Relaxed structures from a DFT study of interstitial Cl in TeO2 (P41212)

They can include metastable forms and reference structures, such as a clean host or a free molecule. Learned potentials proposed many of the starting structures, and made any amorphous part.

A periodic cell (ClO32Te16, charge -1), relaxed in r2SCAN:
49
Lattice="-9.6885 0 0 0 -9.6885 0 -4.8443 -4.8443 7.7035" pbc="T T T"
Te -4.404 -9.644 0.052
Te -9.569 -4.67 0.104
Cl -5.811 -7.329 0.324
O -3.119 -6.097 0.455
O -3.216 -1.452 0.483
O -7.972 -1.138 0.51
O -8.272 -6.011 0.862
O -9.106 -8.531 1.547
O -4.187 -3.695 1.532
O -9.029 -3.473 1.476
O -3.724 -8.745 1.567
Te -7.441 -2.222 1.95
Te -2.47 -7.04 1.958
Te -2.565 -2.398 2.031
Te -7.625 -7.084 2.264
O -11.021 -5.372 2.338
O -6.135 -10.236 2.422
O -11.003 -10.446 2.468
O -6.312 -5.464 2.598
O -3.78 -6.576 3.239
O -3.785 -11.415 3.312
O -8.533 -11.328 3.364
O -8.769 -6.546 3.649
Te -9.886 -9.754 3.81
Te -4.97 -9.772 3.819
Te -4.999 -4.924 3.816
Te -10.046 -4.805 3.924
O -11.775 -3.523 3.947
O -11.572 -8.584 4.362
O -6.528 -8.368 4.389
O -6.514 -3.569 4.379
O -10.798 -6.074 5.079
O -5.582 -10.825 5.25
O -10.341 -10.835 5.27
O -5.418 -5.99 5.306
Te -11.816 -12.312 5.689
Te -7.041 -12.21 5.847
Te -12.079 -7.461 5.797
Te -7.018 -7.274 5.837
O -10.306 -3.736 5.837
O -8.249 -8.91 6.372
O -13.086 -4.14 6.389
O -13.102 -9.171 6.489
O -7.876 -4.32 6.551
O -10.75 -7.823 7.116
O -5.736 -12.578 7.168
O -5.809 -7.799 7.164
Te -9.513 -9.445 7.647
Te -14.366 -14.329 7.686

A periodic cell (ClO32Te16, charge +1), relaxed in r2SCAN:
49
Lattice="-9.6885 0 0 0 -9.6885 0 -4.8443 -4.8443 7.7035" pbc="T T T"
Te -9.481 -4.628 0.001
O -3.551 -1.55 0.252
O -3.094 -5.894 0.372
O -7.906 -5.963 0.475
O -7.879 -1.099 0.493
O -3.879 -8.564 1.236
O -9.02 -8.368 1.396
O -8.906 -3.497 1.394
O -4.3 -3.819 1.468
Te -2.934 -2.509 1.774
Te -7.427 -7.085 1.927
Te -2.415 -6.814 1.867
Te -7.321 -2.204 1.921
Cl -2.151 -9.649 2.049
O -6.126 -10.208 2.386
O -11.017 -5.208 2.432
O -6.158 -5.53 2.494
O -10.545 -10.587 2.709
O -3.677 -6.572 3.231
O -3.943 -11.626 3.265
O -8.635 -6.549 3.271
O -8.346 -11.402 3.446
Te -5.001 -9.833 3.848
Te -4.989 -4.965 3.849
Te -9.78 -4.857 3.868
Te -9.464 -9.704 4.09
O -11.179 -8.541 4.448
O -6.547 -8.502 4.38
O -6.57 -3.723 4.356
O -11.322 -3.552 4.403
O -10.363 -6.013 5.235
O -5.564 -10.937 5.26
O -5.417 -6.11 5.296
O -10.082 -10.852 5.446
Te -7.116 -12.283 5.762
Te -11.907 -12.156 5.808
Te -11.907 -7.398 5.751
Te -7.054 -7.321 5.77
O -13.253 -8.958 6.239
O -8.49 -8.933 6.246
O -8.443 -4.246 6.171
O -13.158 -4.034 6.286
O -5.968 -12.82 7.149
O -10.78 -12.653 7.235
O -10.867 -7.956 7.22
O -6.024 -7.919 7.221
Te -9.615 -14.398 7.587
Te -9.647 -9.643 7.568
Te -14.308 -14.336 7.662

A periodic cell (ClO32Te16, atomic moments summing to 0.9 μB), relaxed in r2SCAN:
49
Lattice="-9.6885 0 0 0 -9.6885 0 -4.8443 -4.8443 7.7035" pbc="T T T"
Te -4.354 -0.025 0.021
Te -9.61 -4.634 0.081
Cl -5.961 -7.508 0.46
O -3.151 -6.135 0.474
O -3.156 -1.486 0.465
O -7.969 -1.151 0.51
O -8.243 -5.929 0.833
O -3.713 -8.776 1.533
O -8.958 -8.482 1.545
O -4.157 -3.703 1.533
O -9.105 -3.45 1.48
Te -2.492 -7.081 1.97
Te -2.543 -2.399 2.033
Te -7.467 -2.237 1.964
Te -7.629 -6.978 2.236
O -10.981 -10.407 2.438
O -6.108 -10.303 2.386
O -11.03 -5.399 2.403
O -6.277 -5.474 2.567
O -3.738 -11.402 3.34
O -3.798 -6.618 3.253
O -8.539 -11.325 3.39
O -8.727 -6.43 3.637
Te -4.978 -9.782 3.79
Te -9.89 -9.741 3.815
Te -4.98 -4.945 3.836
Te -10.091 -4.792 3.968
O -11.798 -3.548 3.997
O -11.556 -8.52 4.348
O -6.607 -8.328 4.256
O -6.475 -3.566 4.365
O -5.612 -10.787 5.242
O -10.715 -6.042 5.201
O -10.427 -10.801 5.261
O -5.453 -6.006 5.308
Te -11.857 -12.28 5.686
Te -7.021 -12.231 5.848
Te -12.069 -7.455 5.826
Te -7.066 -7.296 5.787
O -10.261 -13.282 5.904
O -8.271 -8.96 6.353
O -13.08 -4.169 6.353
O -13.141 -9.144 6.467
O -7.847 -4.362 6.511
O -10.754 -7.871 7.14
O -5.843 -7.823 7.101
O -5.705 -12.581 7.168
Te -14.316 -14.318 7.701
Te -9.507 -9.481 7.666

A periodic cell (ClO32Te16, charge -1), relaxed in r2SCAN:
49
Lattice="-9.6885 0 0 0 -9.6885 0 -4.8443 -4.8443 7.7035" pbc="T T T"
Te -9.5 -4.732 0
O -2.67 -6.058 0.121
Te -4.449 -4.856 0.085
O -7.96 -6.091 0.527
O -2.933 -1.133 0.484
O -8.012 -1.276 0.568
O -3.71 -3.638 1.3
O -4.105 -8.578 1.442
O -8.923 -8.504 1.412
O -9.052 -3.685 1.498
Te -2.694 -7.015 1.836
O -4.303 -6.036 1.932
Te -7.465 -7.129 2.017
Te -7.495 -2.357 2.017
Te -2.443 -2.206 1.97
O -6.295 -10.372 2.572
O -11.142 -5.476 2.551
O -11.114 -10.168 2.668
O -6.657 -5.333 2.764
O -3.813 -11.518 3.236
O -8.718 -11.558 3.34
O -8.815 -6.76 3.293
Te -4.996 -9.867 3.817
Te -9.842 -5.009 3.841
Te -5.279 -4.828 3.943
Te -9.811 -9.812 3.989
Cl -3.806 -7.075 4.2
O -6.498 -8.341 4.337
O -6.482 -3.329 4.337
O -11.398 -3.663 4.398
O -11.152 -8.512 4.721
O -10.307 -11.015 5.367
O -5.467 -10.781 5.401
O -10.237 -5.986 5.393
O -5.911 -5.704 5.485
Te -11.911 -12.278 5.846
Te -7.184 -7.448 5.848
Te -7.105 -12.081 5.896
Te -11.72 -7.412 6.147
O -8.306 -9.109 6.194
O -13.22 -4.239 6.3
O -8.358 -4.034 6.328
O -13.047 -8.999 6.485
O -5.897 -7.954 7.139
O -5.895 -12.781 7.167
O -10.819 -12.887 7.254
O -10.527 -7.965 7.476
Te -9.456 -14.453 7.668
Te -14.39 -14.409 7.695

A periodic cell (ClO64Te32, charge -1), relaxed in r2SCAN:
97
Lattice="0 9.6885 -7.7035 9.6885 0 -7.7035 -9.6885 0 -7.7035" pbc="T T T"
O -1.361 9.024 -20.52
O 1.092 7.864 -19.821
Te 4.673 9.581 -19.264
Te -0.089 9.502 -19.208
O -1.671 6.069 -18.779
O -0.497 8.354 -17.77
O 4.153 8.553 -17.771
Te -2.245 7.152 -17.345
Te 2.513 7.275 -17.202
O -3.633 5.704 -16.985
O 1.265 5.636 -16.817
O -1.21 6.546 -15.877
O 3.719 6.626 -15.921
O -2.743 3.776 -15.455
Te 0.1 0.098 -15.384
Te -4.515 4.966 -15.422
Te 0.148 4.994 -15.44
Te 4.971 4.975 -15.401
O 1.777 3.674 -14.953
O 1.81 8.365 -14.941
O -7.994 8.498 -14.886
O 6.599 8.53 -14.856
O -2.969 8.705 -14.832
O -4.12 6.402 -14.265
O 0.668 1.261 -14.026
O 0.686 6.054 -13.981
O 5.529 6.107 -14.005
Te -2.683 2.813 -13.749
Te 2.269 2.574 -13.501
O -4.144 3.968 -13.519
Te -7.422 7.367 -13.498
Te -2.553 7.451 -13.479
Te 2.302 7.317 -13.447
Te 7.118 7.397 -13.447
O 3.535 4.18 -12.963
O -1.346 4.288 -12.995
O 3.518 8.965 -12.951
O -6.165 9.004 -12.933
O -1.231 9.043 -12.95
O -6.619 4.381 -12.722
O 1.086 3.132 -12.147
O 1.126 7.867 -12.09
O -3.714 7.958 -12.07
O 5.95 3.088 -12.032
O 5.927 7.843 -12.045
Te -0.162 4.746 -11.597
Te 4.653 4.738 -11.542
Te -0.108 9.532 -11.534
Te 4.656 9.454 -11.536
Cl -3.877 2.59 -11.358
Te -5.322 4.857 -11.447
O 3.078 1.219 -11.094
O -6.594 1.206 -11.035
O -1.775 6.007 -11.04
O 3.068 6.004 -11.04
O -6.61 6.298 -11.035
O -1.527 1.08 -10.759
O -0.641 3.616 -10.168
O 4.135 3.604 -10.14
O 8.989 3.649 -10.111
O -0.719 8.406 -10.133
O 4.107 8.411 -10.084
O -5.991 3.894 -9.967
Te 7.43 2.282 -9.673
Te -7.236 2.211 -9.569
Te 2.565 2.285 -9.623
Te -2.297 7.12 -9.624
Te 2.493 7.092 -9.586
Te -2.092 2.26 -9.423
O 6.175 0.611 -9.16
O -8.433 0.525 -9.106
O 1.387 0.611 -9.069
O -3.597 5.469 -9.126
O 1.213 5.466 -9.148
O -3.497 0.704 -9.012
O 8.571 1.724 -8.273
O 3.768 1.759 -8.284
O -6.005 1.717 -8.241
O 3.555 6.542 -8.181
O -1.171 6.569 -8.213
O -0.896 1.751 -8.019
Te 5.012 0.134 -7.765
Te -4.649 0.125 -7.659
Te 0.231 0.085 -7.665
Te 0.101 4.947 -7.726
O 1.655 3.576 -7.209
O -3.132 3.676 -7.147
O 5.579 1.307 -6.425
O 0.672 6.05 -6.315
O 0.914 1.042 -6.197
O -4.238 1.296 -6.239
Te -2.606 2.563 -5.721
Te 2.245 2.585 -5.714
O -1.36 4.213 -5.237
O 0.918 2.936 -4.412
Te -0.143 4.688 -3.881
O -1.652 1.173 -3.384

A periodic cell (ClO64Te32, charge +1), relaxed in r2SCAN:
97
Lattice="0 9.6885 -7.7035 9.6885 0 -7.7035 -9.6885 0 -7.7035" pbc="T T T"
Cl -2.162 9.664 -21.027
O -0.856 8.764 -20.405
O 1.325 7.918 -19.636
Te 0.21 9.585 -18.951
O -1.746 6.04 -18.769
O 4.167 8.374 -17.89
O -0.402 8.397 -17.645
Te -2.234 7.149 -17.338
Te 2.56 7.059 -17.344
O 1.219 5.485 -16.891
O -3.667 5.722 -16.894
O 3.664 6.408 -15.955
O -1.208 6.516 -15.897
Te -4.746 5.12 -15.459
Te 0.154 4.952 -15.438
O 6.043 8.084 -15.151
O 1.769 3.66 -14.953
O -3.083 3.879 -14.984
O -3.054 8.529 -14.95
O 1.715 8.467 -14.939
O -7.933 8.578 -14.845
O 0.617 1.3 -14.024
O 5.382 5.748 -13.999
O 0.706 6.07 -14.027
O -4.219 6.207 -14.016
Te 6.696 7.122 -13.666
Te 2.231 2.558 -13.484
Te -2.456 2.861 -13.547
Te -7.355 7.429 -13.464
Te -2.553 7.421 -13.507
Te 2.249 7.389 -13.491
O -6.106 4.205 -13.01
O -1.279 4.371 -12.972
O -6.093 9.034 -12.986
O -1.272 9.021 -13.003
O 3.416 9.094 -13.004
O 3.452 4.155 -12.925
O -3.676 3.149 -12.155
O 5.941 3.112 -12.151
O 5.638 7.688 -12.211
O 1.045 3.091 -12.12
O 1.086 7.89 -12.09
O -3.667 7.969 -12.088
Te -4.99 4.745 -11.598
Te 4.662 4.704 -11.601
Te 9.503 4.717 -11.591
Te -4.961 9.536 -11.561
Te -0.165 9.541 -11.57
Te 4.625 9.495 -11.624
Te -0.104 4.777 -11.505
O -6.548 1.183 -11.087
O -6.608 5.943 -11.065
O 3.118 1.188 -10.994
O -1.7 6.016 -11.026
O 3.058 6.002 -11.016
O -1.454 1.088 -10.911
O -5.481 3.589 -10.175
O 8.932 3.58 -10.196
O -0.648 3.627 -10.127
O 4.198 3.599 -10.139
O -0.723 8.446 -10.136
O 4.099 8.45 -10.149
Te 7.385 2.247 -9.682
Te -2.191 2.248 -9.615
Te -7.104 2.267 -9.65
Te 2.611 2.378 -9.625
Te -2.312 7.138 -9.638
Te 2.509 7.162 -9.645
O 6.085 0.572 -9.208
O -3.597 5.442 -9.17
O -8.364 0.657 -9.134
O -3.516 0.666 -9.143
O 1.305 0.708 -9.058
O 1.22 5.568 -9.102
O -5.948 1.748 -8.259
O 8.535 1.719 -8.298
O -1.111 1.791 -8.151
O 3.741 1.895 -8.195
O -1.238 6.628 -8.181
O 3.618 6.669 -8.194
Te -4.786 4.764 -7.903
Te 4.864 0.138 -7.833
Te -9.508 0.137 -7.731
Te -4.663 0.129 -7.746
Te 0.158 0.13 -7.662
Te 0.125 5.025 -7.662
O -3.107 3.583 -7.319
O 1.701 3.699 -7.201
O 5.702 1.078 -6.431
O -4.145 1.228 -6.307
O 0.681 6.155 -6.265
O 0.728 1.23 -6.242
Te -2.584 2.546 -5.823
Te 2.273 2.586 -5.784
O -1.322 4.216 -5.314
O 1.142 3.115 -4.377
O -1.775 1.152 -3.416

A periodic cell (ClO64Te32, atomic moments summing to 0.9 μB), relaxed in r2SCAN:
97
Lattice="0 9.6885 -7.7035 9.6885 0 -7.7035 -9.6885 0 -7.7035" pbc="T T T"
O -1.237 9.05 -20.713
O 1.154 7.958 -19.77
Te -0.119 9.57 -19.289
O -1.73 6.031 -18.755
O -0.694 8.469 -17.882
O 4.121 8.513 -17.849
Te -2.286 7.168 -17.362
Te 2.553 7.155 -17.296
O -3.537 5.53 -16.781
O 1.346 5.532 -16.667
O -1.099 6.692 -15.99
O 3.765 6.683 -15.92
Te -4.691 4.966 -15.403
Te 0.044 5.092 -15.367
Te 5.005 5.06 -15.397
Te -4.334 9.607 -15.379
O -3.117 3.63 -14.928
O -3.039 8.211 -14.894
O -7.937 8.506 -14.89
O 1.711 8.51 -14.913
O 6.597 8.502 -14.889
O 1.476 3.843 -14.551
O 0.719 1.238 -13.953
O -4.162 6.002 -13.914
O 5.544 6.083 -13.923
O 0.449 6.262 -13.933
Te -2.618 2.565 -13.453
Te -7.401 7.4 -13.465
Te 2.211 7.38 -13.489
Te 7.173 7.426 -13.446
Te -2.523 7.267 -13.322
Te 2.022 2.667 -13.231
O 3.661 8.838 -13.109
O -6.202 4.266 -13
O -6.111 9.053 -12.994
O -1.439 4.25 -12.889
O -1.272 8.895 -12.919
O 3.432 4.103 -12.792
O -3.828 3.086 -12.119
O 5.95 3.084 -12.121
O -3.738 7.933 -12.056
O 1.223 8.002 -12.004
O 6.086 8 -12.037
O 0.856 3.091 -11.805
Te -5.021 4.759 -11.625
Te 4.604 9.53 -11.611
Te -4.987 9.572 -11.586
Te 4.663 4.686 -11.484
Te 9.562 4.75 -11.545
Te -0.315 4.801 -11.475
Te -0.155 9.551 -11.546
O -1.659 1.29 -11.09
O 3.079 1.257 -11.105
O -1.831 6.197 -11.054
O 3.046 5.897 -10.972
O -6.601 6.072 -11.032
O 4.123 8.279 -10.293
O 9.009 3.605 -10.163
O -5.627 3.654 -10.239
O 4.229 3.554 -10.05
O -0.678 8.486 -10.077
O -0.968 3.821 -10.021
Te -6.963 2.099 -9.875
Te -2.281 2.213 -9.567
Te 2.564 2.282 -9.59
Te 7.44 2.279 -9.614
Te 2.555 7.104 -9.611
O -5.399 1.137 -9.489
Te -2.316 7.24 -9.537
O -8.308 0.56 -9.131
O 1.34 0.633 -9.121
O 6.172 0.675 -9.077
O 1.227 5.51 -9.104
O -3.528 5.582 -9.077
O -3.012 0.362 -8.949
O 8.642 1.747 -8.264
O -0.943 1.889 -8.266
O 3.719 1.723 -8.223
O 3.71 6.599 -8.199
O -1.142 6.67 -8.196
Te -9.476 0.123 -7.735
Te 5.004 0.113 -7.705
Te 0.143 0.17 -7.73
Te 0.123 4.988 -7.679
Cl -6.012 2.09 -7.244
O -3.138 3.606 -7.205
O 1.667 3.679 -7.237
O 0.696 1.223 -6.266
O 5.512 1.222 -6.268
O 0.713 6.111 -6.271
O -3.67 0.937 -6.231
Te 2.258 2.579 -5.8
Te -2.478 2.618 -5.737
O -1.285 4.308 -5.26
O 1.104 3.122 -4.407
O 2.821 1.105 -3.809
O -1.761 1.176 -3.364

A periodic cell (ClO32Te16, charge -1), relaxed in r2SCAN:
49
Lattice="-9.6885 0 0 0 -9.6885 0 -4.8443 -4.8443 7.7035" pbc="T T T"
Te -9.585 -9.507 0.034
Te -4.771 -9.541 0.013
O -7.977 -6.305 0.496
O -3.205 -5.936 0.475
O -8.149 -1.245 0.529
O -3.258 -1.028 0.719
O -4.301 -8.282 1.34
O -8.99 -8.485 1.514
O -4.205 -3.546 1.488
O -9.087 -3.744 1.621
Te -2.7 -7.053 1.879
Te -7.325 -7.281 1.977
Te -7.438 -2.257 1.99
Te -2.667 -2.198 2.065
O -6.195 -5.504 2.311
O -6.27 -10.403 2.436
O -11.042 -5.479 2.353
O -11.001 -10.311 2.474
O -3.801 -6.526 3.325
O -8.636 -11.494 3.397
O -8.45 -6.634 3.388
O -3.739 -11.35 3.523
Te -5.123 -4.95 3.758
Te -10.006 -4.812 3.759
Te -9.837 -9.846 3.88
Te -5.048 -9.721 3.952
O -6.815 -8.462 4.244
O -6.717 -3.651 4.317
O -11.576 -3.594 4.28
O -11.358 -8.542 4.457
O -5.829 -6.085 5.079
O -10.544 -5.969 5.109
O -5.756 -10.934 5.208
O -10.427 -10.975 5.275
Te -7.556 -7.213 5.406
O -4.111 -9.045 5.616
Te -12.053 -12.207 5.782
Te -7.212 -12.224 5.771
Te -11.925 -7.467 5.895
O -8.327 -9.035 6.229
O -13.315 -4.167 6.299
O -8.442 -4.244 6.316
O -10.296 -7.556 6.963
O -10.905 -12.811 7.115
O -6.043 -12.73 7.176
Cl -6.055 -7.605 7.334
O -12.273 -8.79 7.411
Te -9.584 -9.344 7.633
Te -13.992 -9.603 7.662

A periodic cell (ClO32Te16, charge -1), relaxed in r2SCAN:
49
Lattice="-9.6885 0 0 0 -9.6885 0 -4.8443 -4.8443 7.7035" pbc="T T T"
Te -4.414 -9.631 0.037
Te -9.582 -4.659 0.104
Cl -5.839 -7.31 0.331
O -3.13 -6.09 0.439
O -3.235 -1.445 0.48
O -7.98 -1.133 0.503
O -8.321 -6.017 0.881
O -3.726 -8.725 1.544
O -4.205 -3.694 1.522
O -9.045 -3.466 1.481
O -9.128 -8.539 1.553
Te -2.485 -7.023 1.95
Te -7.454 -2.213 1.946
Te -2.582 -2.394 2.025
Te -7.654 -7.083 2.276
O -11.042 -5.344 2.32
O -6.148 -10.228 2.418
O -11.02 -10.446 2.463
O -6.348 -5.456 2.603
O -3.809 -6.566 3.218
O -3.804 -11.417 3.31
O -8.545 -11.319 3.362
O -8.803 -6.557 3.663
Te -4.981 -9.769 3.815
Te -9.903 -9.746 3.8
Te -5.016 -4.914 3.802
Te -10.066 -4.795 3.912
O -11.772 -3.502 3.942
O -11.594 -8.581 4.349
O -6.527 -8.347 4.378
O -6.522 -3.549 4.368
O -10.872 -6.042 5.049
O -10.351 -10.823 5.268
O -5.593 -10.81 5.253
O -5.424 -5.971 5.301
Te -11.816 -12.299 5.69
Te -7.053 -12.206 5.844
Te -12.095 -7.463 5.792
Te -7.017 -7.259 5.829
O -10.302 -3.721 5.839
O -8.238 -8.905 6.368
O -13.095 -4.126 6.388
O -13.089 -9.179 6.509
O -7.879 -4.324 6.534
O -10.735 -7.805 7.081
O -5.75 -12.574 7.167
O -5.801 -7.78 7.152
Te -9.517 -9.439 7.629
Te -14.376 -14.323 7.68

A periodic cell (ClO32Te16, charge -1), relaxed in r2SCAN:
49
Lattice="-9.6885 0 0 0 -9.6885 0 -4.8443 -4.8443 7.7035" pbc="T T T"
Te -9.557 -9.544 0.039
Cl -5.599 -5.855 0.008
Te -9.607 -4.641 0.136
Te -4.151 -4.107 0.09
O -2.838 -5.833 0.481
O -7.891 -1.129 0.531
O -3.262 -1.379 0.669
O -8.232 -5.959 0.79
O -4.081 -8.367 1.26
O -8.988 -8.449 1.435
O -9.14 -3.395 1.494
Te -2.532 -7.082 1.862
Te -7.473 -7.129 2.045
O -4.501 -3.859 2.019
Te -7.367 -2.252 1.968
Te -2.325 -2.087 2.152
O -10.961 -10.236 2.302
O -5.895 -10.423 2.427
O -10.907 -5.542 2.483
O -6.435 -5.556 2.865
O -3.779 -6.571 3.183
O -8.327 -11.264 3.409
O -8.668 -6.763 3.466
O -3.503 -11.353 3.586
Te -4.917 -4.9 3.742
Te -4.914 -9.784 3.896
Te -9.833 -5.02 3.922
Te -9.7 -9.727 4.073
O -6.502 -8.404 4.177
O -11.59 -3.882 4.329
O -6.473 -3.533 4.409
O -11.428 -8.617 4.602
O -10.434 -11.281 4.832
O -5.546 -10.792 5.352
O -10.325 -6.118 5.358
O -5.442 -6.138 5.374
Te -6.975 -7.24 5.601
Te -12.008 -12.354 5.709
O -8.71 -9.285 5.719
Te -7.117 -12.212 5.831
Te -11.937 -7.409 5.944
O -8.308 -4.259 6.282
O -13.375 -4.136 6.276
O -13.219 -8.926 6.516
O -10.922 -13.166 7.018
O -6.19 -8.089 7.088
O -6.016 -12.767 7.274
O -10.741 -7.806 7.367
Te -9.503 -14.456 7.674

A periodic cell (ClO32Te16, charge +1), relaxed in r2SCAN:
49
Lattice="-9.6885 0 0 0 -9.6885 0 -4.8443 -4.8443 7.7035" pbc="T T T"
Te -4.682 -9.632 0.079
Te -4.632 -4.6 0.056
O -7.88 -5.977 0.44
O -8.028 -1.238 0.412
O -3.12 -5.97 0.498
O -2.96 -1.159 0.473
O -8.962 -8.619 1.359
O -4.196 -8.406 1.434
O -8.992 -3.573 1.448
O -4.02 -3.499 1.466
Te -7.407 -2.263 1.844
Te -7.229 -6.874 1.947
Te -2.633 -7.072 1.968
Te -2.496 -2.212 1.953
O -10.896 -10.042 2.213
O -6.126 -10.336 2.422
O -6.173 -5.268 2.425
O -11.001 -5.49 2.464
O -8.608 -11.181 3.168
Te -9.44 -9.392 3.174
O -8.548 -6.529 3.238
O -3.63 -11.307 3.315
O -3.847 -6.477 3.278
Te -5.009 -9.799 3.86
Te -9.883 -4.916 3.864
Te -5.01 -4.856 3.909
O -11.481 -8.266 4.324
O -6.659 -8.507 4.353
O -11.58 -3.861 4.429
O -6.69 -3.636 4.411
Cl -10.869 -10.145 5.18
O -5.599 -6.058 5.214
O -5.504 -10.933 5.273
O -10.234 -6.075 5.31
O -10.224 -11.593 5.824
Te -7.176 -7.398 5.788
Te -11.944 -7.212 5.82
Te -7.182 -12.234 5.863
Te -12.07 -12.535 5.959
O -13.49 -4.324 6.195
O -8.374 -8.975 6.321
O -13.255 -8.825 6.292
O -8.5 -4.061 6.358
O -5.996 -7.912 7.188
O -6.022 -12.835 7.252
O -10.851 -7.814 7.265
O -11.202 -13.339 7.43
Te -4.913 -4.859 7.623
Te -14.367 -9.457 7.655

A periodic cell (ClO32Te16, charge +1), relaxed in r2SCAN:
49
Lattice="-9.6885 0 0 0 -9.6885 0 -4.8443 -4.8443 7.7035" pbc="T T T"
Te -4.744 -9.533 0.008
Te -9.482 -4.723 0.057
Te -4.676 -4.719 0.077
O -3.027 -1.055 0.518
O -3.042 -5.944 0.617
O -8.075 -1.072 0.575
O -7.89 -5.903 0.744
Cl -9.682 -8.058 0.845
O -4.254 -8.338 1.39
O -9.1 -3.499 1.441
O -4.106 -3.505 1.39
Te -7.46 -2.267 1.908
Te -2.51 -2.213 1.912
Te -2.614 -7.099 2.038
O -8.832 -8.232 2.207
Te -7.139 -6.921 2.157
O -5.83 -5.365 2.34
O -6.111 -10.385 2.426
O -10.896 -10.35 2.459
O -10.755 -5.709 2.466
O -3.65 -11.398 3.338
O -8.507 -11.46 3.417
O -3.624 -6.41 3.479
O -8.091 -6.235 3.635
Te -5.001 -9.864 3.845
Te -9.853 -9.89 3.942
Te -9.774 -4.975 3.906
Te -4.867 -4.778 3.855
O -6.687 -3.617 4.1
O -6.639 -8.54 4.341
O -11.487 -3.737 4.313
O -11.459 -8.576 4.365
O -5.555 -11.006 5.235
O -5.57 -5.971 5.209
O -10.49 -11.068 5.314
O -10.294 -6.187 5.259
Te -7.195 -12.295 5.598
Te -12.013 -12.331 5.749
Te -7.261 -7.543 5.8
Te -11.898 -7.44 5.798
O -13.262 -4.566 6.031
O -8.585 -4.136 6.196
O -8.376 -9.129 6.308
O -13.179 -9.05 6.368
O -6.017 -13.234 6.719
O -5.958 -7.968 7.108
Te -4.891 -5.288 7.135
O -11.004 -12.92 7.217
O -10.753 -7.969 7.191

A periodic cell (ClO32Te16, charge +1), relaxed in HSE06:
49
Lattice="-9.6885 0 0 0 -9.6885 0 -4.8443 -4.8443 7.7035" pbc="T T T"
Te -9.468 -4.611 0.003
O -3.563 -1.548 0.269
O -3.098 -5.899 0.385
O -7.925 -5.962 0.475
O -7.902 -1.101 0.497
O -3.869 -8.58 1.246
O -9.002 -8.372 1.393
O -8.9 -3.5 1.396
O -4.294 -3.814 1.461
Te -2.946 -2.492 1.774
Te -7.443 -7.064 1.924
Te -2.437 -6.807 1.875
Te -7.338 -2.189 1.918
Cl -2.124 -9.654 2.038
O -6.137 -10.214 2.385
O -11.018 -5.232 2.442
O -6.161 -5.531 2.497
O -10.55 -10.553 2.681
O -3.945 -11.613 3.25
O -3.678 -6.552 3.232
O -8.64 -6.537 3.261
O -8.352 -11.39 3.435
Te -5.013 -9.849 3.836
Te -5.007 -4.971 3.846
Te -9.791 -4.874 3.878
Te -9.47 -9.724 4.086
O -11.174 -8.554 4.449
O -6.528 -8.505 4.385
O -6.564 -3.727 4.365
O -11.312 -3.558 4.411
O -5.576 -10.937 5.242
O -10.378 -6.021 5.226
O -5.431 -6.113 5.285
O -10.092 -10.861 5.426
Te -7.101 -12.291 5.761
Te -11.896 -12.178 5.813
Te -11.887 -7.425 5.755
Te -7.034 -7.338 5.771
O -13.252 -8.949 6.245
O -8.434 -4.23 6.19
O -8.489 -8.927 6.262
O -13.16 -4.017 6.29
O -5.967 -12.819 7.147
O -10.779 -12.653 7.237
O -10.862 -7.974 7.223
O -6.019 -7.922 7.221
Te -9.595 -14.379 7.6
Te -9.631 -9.641 7.563
Te -14.293 -14.318 7.664

A periodic cell (ClO32Te16, net moment 1 μB), relaxed in HSE06:
49
Lattice="-9.6885 0 0 0 -9.6885 0 -4.8443 -4.8443 7.7035" pbc="T T T"
Te -4.326 -9.696 0.026
Te -9.455 -9.455 0.005
Te -9.606 -4.615 0.075
Cl -5.992 -7.537 0.53
O -3.163 -6.14 0.479
O -3.141 -1.473 0.457
O -7.978 -1.143 0.518
O -8.247 -5.917 0.829
O -3.699 -8.763 1.519
O -8.936 -8.456 1.539
O -4.143 -3.701 1.509
O -9.098 -3.445 1.468
Te -2.499 -7.053 1.977
Te -2.553 -2.389 2.031
Te -7.484 -2.226 1.962
Te -7.652 -6.95 2.231
O -10.982 -10.415 2.432
O -6.109 -10.32 2.388
O -11.047 -5.386 2.42
O -6.281 -5.489 2.577
O -3.739 -11.394 3.311
O -3.796 -6.608 3.254
O -8.541 -11.319 3.38
O -8.728 -6.437 3.638
Te -9.904 -9.761 3.81
Te -4.989 -9.797 3.777
Te -4.992 -4.959 3.841
Te -10.11 -4.792 3.974
O -11.792 -3.538 4.02
O -6.586 -8.339 4.26
O -11.537 -8.521 4.352
O -6.459 -3.566 4.368
O -10.432 -10.818 5.243
O -5.604 -10.795 5.229
O -10.729 -6.038 5.196
O -5.468 -6.011 5.302
Te -11.854 -12.296 5.709
Te -6.995 -12.242 5.847
Te -12.051 -7.475 5.825
Te -7.058 -7.318 5.772
O -10.293 -13.288 5.95
O -8.272 -8.958 6.35
O -13.08 -4.167 6.359
O -13.15 -9.133 6.465
O -7.851 -4.343 6.501
O -10.749 -7.897 7.13
O -5.851 -7.836 7.092
O -5.69 -12.59 7.159
Te -9.488 -9.482 7.658
